Relaxed structures: FeAsTe

Films of FeAsTe were cut with (001), (010), (100) or (110) faces. Each has the bulk's composition, and bare surfaces. The in-plane lattice was held at the bulk's, and all atoms relaxed.

The (001) surface of FeAsTe (P21/c), 11.2 Å film, relaxed in r2SCAN (VASP):
24
Lattice="6.1997 0 0 0 6.099 0 0 0 22.7599" pbc="T T F"
Te 0.478 0.812 6.47
As 3.609 2.103 6.812
Fe 5.618 3.029 7.093
Fe 2.721 0.138 7.428
As 4.804 5.191 7.543
Te 1.756 3.873 7.633
Te 5.398 2.242 9.385
As 2.283 0.921 9.485
Fe 4.373 6.031 9.732
Fe 1.491 2.994 10.192
As 3.587 3.947 10.449
Te 0.484 5.317 10.592
Te 4.11 0.782 12.167
As 1.008 2.152 12.311
Fe 3.104 3.105 12.568
Fe 0.221 0.068 13.028
As 2.312 5.178 13.275
Te 5.396 3.857 13.375
Te 2.838 2.226 15.127
As 5.99 0.908 15.216
Fe 1.873 5.961 15.332
Fe 5.176 3.07 15.666
As 0.985 3.996 15.948
Te 4.116 5.287 16.29

The (001) surface of FeAsTe (P21/c), 11.2 Å film, relaxed in PBEsol (VASP):
24
Lattice="6.1451 0 0 0 6.039 0 0 0 22.7599" pbc="T T F"
Te 0.532 0.812 6.543
As 3.623 2.062 6.852
Fe 5.62 2.994 7.116
Fe 2.73 0.118 7.471
As 4.79 5.112 7.573
Te 1.765 3.837 7.708
Te 5.379 2.207 9.401
As 2.279 0.934 9.507
Fe 4.358 5.977 9.744
Fe 1.482 2.974 10.209
As 3.565 3.929 10.456
Te 0.479 5.255 10.609
Te 4.075 0.784 12.151
As 0.989 2.11 12.304
Fe 3.072 3.065 12.551
Fe 0.196 0.062 13.016
As 2.275 5.105 13.253
Te 5.32 3.832 13.359
Te 2.789 2.202 15.052
As 5.909 0.927 15.187
Fe 1.824 5.921 15.289
Fe 5.079 3.045 15.644
As 0.931 3.977 15.908
Te 4.022 5.227 16.217

The (010) surface of FeAsTe (P21/c), 9.1 Å film, relaxed in r2SCAN (VASP):
18
Lattice="6.2245 0.0207 0 -2.5574 5.6477 0 0 0 20.8669" pbc="T T F"
Te -0.102 2.044 6.489
As 1.864 4.845 6.48
Fe 3.882 1.149 7.546
Fe -0.131 4.463 7.481
Te 3.724 3.681 8.077
As 1.716 0.833 8.286
As 4.875 0.811 9.532
Te 0.61 3.697 9.674
Fe 0.743 1.231 10.381
Fe 2.924 4.437 10.485
Te 3.057 1.972 11.193
As -1.208 4.857 11.335
As 1.952 4.835 12.581
Te -0.057 1.987 12.79
Fe -0.215 4.52 13.32
Fe 3.798 1.206 13.386
As 1.803 0.824 14.387
Te 3.769 3.625 14.378

The (010) surface of FeAsTe (P21/c), 9.1 Å film, relaxed in PBEsol (VASP):
18
Lattice="6.1883 -0.0002 0 -2.5613 5.5859 0 0 0 20.8669" pbc="T T F"
Te -0.17 2.057 6.505
As 1.833 4.783 6.496
Fe -0.146 4.424 7.511
Fe 3.836 1.125 7.565
Te 3.709 3.616 8.129
As 1.686 0.833 8.318
As 4.851 0.778 9.51
Te 0.608 3.651 9.671
Fe 0.722 1.223 10.388
Fe 2.905 4.363 10.479
Te 3.019 1.935 11.196
As -1.224 4.808 11.357
As 1.941 4.752 12.549
Te -0.082 1.97 12.738
Fe -0.209 4.461 13.302
Fe 3.773 1.162 13.356
As 1.793 0.803 14.371
Te 3.797 3.529 14.362

The (100) surface of FeAsTe (P21/c), 11.2 Å film, relaxed in r2SCAN (VASP):
24
Lattice="6.099 0 0 0 6.2245 0 0 0 22.4648" pbc="T T F"
Te 5.332 0.563 6.392
Te 3.817 3.675 6.392
Fe 6.096 2.815 7.257
Fe 3.053 5.927 7.257
As 2.162 1.857 7.544
As 0.888 4.969 7.544
As 5.179 2.246 9.223
As 3.97 5.358 9.223
Fe 3.093 1.26 9.613
Fe 6.056 4.372 9.613
Te 0.782 0.464 10.36
Te 2.268 3.576 10.36
Te 3.831 1.145 12.105
Te 5.317 4.257 12.105
Fe 0.043 0.348 12.852
Fe 3.006 3.461 12.852
As 0.92 2.475 13.242
As 2.129 5.587 13.242
As 3.937 2.864 14.921
As 5.211 5.976 14.921
Fe 0.003 1.906 15.208
Fe 3.046 5.018 15.208
Te 2.282 1.045 16.073
Te 0.767 4.157 16.073

The (100) surface of FeAsTe (P21/c), 11.2 Å film, relaxed in PBEsol (VASP):
24
Lattice="6.039 0 0 0 6.1883 0 0 0 22.4648" pbc="T T F"
Te 5.251 0.617 6.492
Te 3.807 3.711 6.492
Fe 6.03 2.842 7.306
Fe 3.029 5.936 7.306
As 2.109 1.869 7.581
As 0.911 4.963 7.581
As 5.106 2.246 9.254
As 3.953 5.341 9.254
Fe 3.05 1.254 9.641
Fe 6.008 4.348 9.641
Te 0.784 0.451 10.378
Te 2.235 3.545 10.378
Te 3.804 1.148 12.087
Te 5.255 4.242 12.087
Fe 0.031 0.346 12.824
Fe 2.989 3.44 12.824
As 0.933 2.447 13.211
As 2.086 5.541 13.211
As 3.93 2.824 14.884
As 5.128 5.918 14.884
Fe 0.009 1.851 15.159
Fe 3.01 4.945 15.159
Te 2.232 0.982 15.972
Te 0.788 4.076 15.972

The (110) surface of FeAsTe (P21/c), 8.2 Å film, spin-polarized, relaxed in r2SCAN (VASP):
24
Lattice="6.2245 0.0141 0 -2.5574 8.3123 0 0 0 21.0188" pbc="T T F"
Te 0.76 3.176 6.22
Te 3.592 7.9 6.86
Fe 1.269 6.855 7.396
As -0.886 5.924 7.486
Fe 2.841 3.05 7.672
As 5.153 2.644 8.151
As 2.352 5.123 8.592
Fe 4.494 4.648 9.222
Fe 5.889 0.686 9.326
As 1.744 1.742 9.424
Te 0.962 8.113 9.662
Te 0.534 4.628 10.498
Te -2.012 6.874 10.521
Te 3.784 3.403 11.357
As 5.56 1.461 11.595
Fe 1.415 2.518 11.693
Fe 0.252 6.868 11.797
As 2.394 6.393 12.427
As 2.151 0.559 12.868
Fe 4.463 0.153 13.347
As -0.592 5.578 13.533
Fe 3.477 4.661 13.623
Te 1.154 3.616 14.159
Te 0.32 0.013 14.799

The (110) surface of FeAsTe (P21/c), 8.2 Å film, spin-polarized, relaxed in PBEsol (VASP) (doubtful):
24
Lattice="6.1883 -0.0002 0 -2.5613 8.2262 0 0 0 21.0188" pbc="T T F"
Te 0.868 2.851 6.386
Te 3.537 7.974 7.203
Fe 1.311 6.806 7.514
As -0.733 5.915 7.666
Fe 2.822 3.014 7.751
As 5.005 2.552 8.378
As 2.275 5.034 8.475
Fe 4.422 4.631 9.245
As 1.851 1.732 9.281
Fe -0.205 0.779 9.584
Te 1.114 7.956 9.656
Te 0.458 4.541 10.464
Te -1.954 6.837 10.555
Fe 1.271 2.373 11.435
Te 3.579 3.422 11.363
As 5.403 1.42 11.737
Fe 0.271 6.747 11.774
As 2.418 6.344 12.544
As 2.249 0.599 12.641
Fe 4.432 0.138 13.268
As -0.762 5.463 13.353
Fe 3.382 4.572 13.505
Te 1.156 3.404 13.816
Te 0.198 0.3 14.632
